Relaxed structures: Si7Ge

In Si7Ge, one Ge atom in 4 was replaced by P, Ga or In. All runs used one cell of 32 atoms, in which the atoms and the lattice relaxed.

P substituting for Ge in Si7Ge (Cm), 1 in 4, relaxed in PBE (VASP):
32
Lattice="-3.8877 -6.7075 0.0032 -7.7527 -0.013 0.0032 -1.9272 3.3503 -12.6755" pbc="T T T"
Ge -11.615 -2.243 -12.261
Si -7.767 -2.229 -12.261
Si -9.679 1.082 -12.261
P -5.807 1.11 -12.297
Si -11.62 -2.246 -9.856
Si -7.754 -2.236 -9.896
Si -9.679 1.097 -9.896
Si -5.81 1.108 -9.946
Si -3.876 2.225 -9.16
Si -9.688 -1.13 -9.104
Si -5.812 -1.118 -9.136
Si -7.739 2.22 -9.136
Si -7.797 -4.502 -6.771
Si -11.598 -4.48 -6.747
Si -9.713 -1.145 -6.742
Si -5.791 -1.096 -6.75
Si -3.876 -2.238 -5.961
Ge -7.749 -2.249 -5.94
Si -5.807 1.111 -5.922
Ge -1.934 1.121 -5.943
Si -3.876 -2.238 -3.574
Si -9.7 -5.6 -3.529
Si -5.823 -5.593 -3.511
Si -7.755 -2.247 -3.511
Si -7.76 -4.48 -2.762
Si -3.889 -4.458 -2.764
Si -5.805 -1.139 -2.764
Si -1.95 -1.126 -2.752
Si -7.736 -4.467 -0.403
Si -3.922 -4.463 -0.39
Si -5.827 -1.165 -0.39
Si -1.927 -1.113 -0.371

Ga substituting for Ge in Si7Ge (Cm), 1 in 4, relaxed in PBE (VASP):
32
Lattice="-3.8704 -6.7023 -0.0018 -7.7396 -0.0007 -0.0018 -1.9376 3.3491 -12.8213" pbc="T T T"
Ge -11.628 -2.246 -12.421
Si -7.727 -2.242 -12.425
Si -9.674 1.131 -12.425
Ga -5.806 1.116 -12.383
Si -11.619 -2.24 -9.995
Si -7.733 -2.236 -10.031
Si -9.672 1.123 -10.031
Si -5.81 1.113 -9.989
Si -9.675 -1.118 -9.236
Si -5.807 -1.113 -9.192
Si -7.736 2.229 -9.192
Si -3.876 2.23 -9.219
Si -9.7 -1.133 -6.853
Si -11.594 -4.452 -6.818
Si -7.759 -4.48 -6.85
Si -5.782 -1.112 -6.816
Ge -7.747 -2.239 -6.002
Si -3.866 -2.232 -5.995
Si -5.801 1.119 -6.015
Ge -1.943 1.113 -6
Si -9.672 -5.584 -3.628
Si -5.812 -5.59 -3.585
Si -7.747 -2.238 -3.585
Si -3.867 -2.233 -3.606
Si -7.743 -4.47 -2.788
Si -3.871 -4.479 -2.811
Si -5.814 -1.113 -2.811
Si -1.929 -1.114 -2.78
Si -7.716 -4.455 -0.405
Si -3.897 -4.467 -0.449
Si -5.817 -1.141 -0.449
Si -1.919 -1.108 -0.415

In substituting for Ge in Si7Ge (Cm), 1 in 4, spin-polarized, relaxed in PBE (VASP):
32
Lattice="-3.9184 -6.7266 -0.0051 -7.7846 -0.0301 -0.0051 -1.9415 3.3434 -12.9054" pbc="T T T"
Ge -11.683 -2.281 -12.49
Si -7.786 -2.276 -12.506
Si -9.731 1.092 -12.506
In -5.834 1.096 -12.431
Si -11.692 -2.286 -10.051
Si -7.784 -2.268 -10.095
Si -9.723 1.089 -10.095
Si -5.84 1.093 -9.904
Si -9.738 -1.158 -9.298
Si -3.878 2.226 -9.256
Si -5.85 -1.16 -9.221
Si -7.796 2.21 -9.221
Si -7.815 -4.512 -6.892
Si -9.768 -1.175 -6.902
Si -11.693 -4.497 -6.847
Si -5.823 -1.151 -6.842
Si -5.826 1.101 -6.079
Ge -7.806 -2.273 -6.049
Si -3.893 -2.248 -6.018
Ge -1.953 1.103 -6.044
Si -9.744 -5.626 -3.688
Si -5.876 -5.623 -3.633
Si -7.808 -2.277 -3.633
Si -3.894 -2.248 -3.618
Si -3.92 -4.521 -2.874
Si -5.875 -1.135 -2.874
Si -7.812 -4.51 -2.824
Si -1.938 -1.119 -2.821
Si -3.947 -4.603 -0.521
Si -5.96 -1.117 -0.521
Si -1.855 -1.071 -0.466
Si -7.771 -4.487 -0.43
